Crystal record: PNO2F6 (C2/m)

The starting structure is a calculated one from the Open Quantum Materials Database.

How was it computed?
Structure relaxed by rev-vdW-DF2 in the program VASP. Also run on that structure: the hybrid HSE06+D3(BJ) (VASP), r2SCAN+D3(BJ) (GPAW) and mBEEF (VASP).

Computing times, on virtual CPUs of a shared Intel Xeon server
Method | k-points | One run
rev-vdW-DF2 (VASP) | 6×6×5 | not given
r2SCAN+D3(BJ) (GPAW) | 6×6×5 | 8.6 min on 8 CPUs
mBEEF (VASP) | 6×6×5 | not given
HSE06+D3(BJ) (VASP) | 3×3×3 | not given
HSE12 (VASP) | 3×3×3 | not given
One run is the wall time to compute the 10-atom cell from scratch, at fixed geometry with those k-points, plus any analysis of its bands, orbitals and charges, which differs between methods. Semilocal runs correct the energies, forces and stresses of HSE12 (VASP) for a coarse k-mesh, and a single run's time leaves them out.

The formation energy's elemental references include orthorhombic P. mBEEF is a meta-GGA that was fitted to molecules, solids and adsorption together. mBEEF typically makes a semiconductor's gap 0.5 eV too narrow.

Where are the atoms?
Monoclinic, C2/m (No. 12), with a = 8.672 Å, b = 5.592 Å, c = 4.851 Å, β = 91.3°
N 2d (0, 1/2, 1/2)
O 4i (0.381, 0, 0.395)
F 4i (0.115, 0, 0.739), 8j (0.105, 0.208, 0.151)
P 2a (0, 0, 0)

P has 6 F at 1.63 to 1.64 Å.

What does the calculation predict?
Property | Method and value
Band gap (eV) | rev-vdW-DF2 gives 3.25, HSE06+D3(BJ) gives 5.65, r2SCAN+D3(BJ) gives 3.84, mBEEF gives 3.77
Formation energy (eV/atom) | rev-vdW-DF2 gives −1.852
Volume per atom (Å³) | rev-vdW-DF2 gives 11.76

In rev-vdW-DF2 the gap is nearly direct; the valence edge is mainly F p; the conduction edge is mainly O p and N p. In Quantum ESPRESSO, rev-vdW-DF2 gives a volume per atom of 12.03 Å³. LDA in the program GPAW disagrees on the volume per atom, giving 10.14 Å³. The machine-learned potential SevenNet-0+D3(BJ) has no result, as it relaxes the crystal to another structure.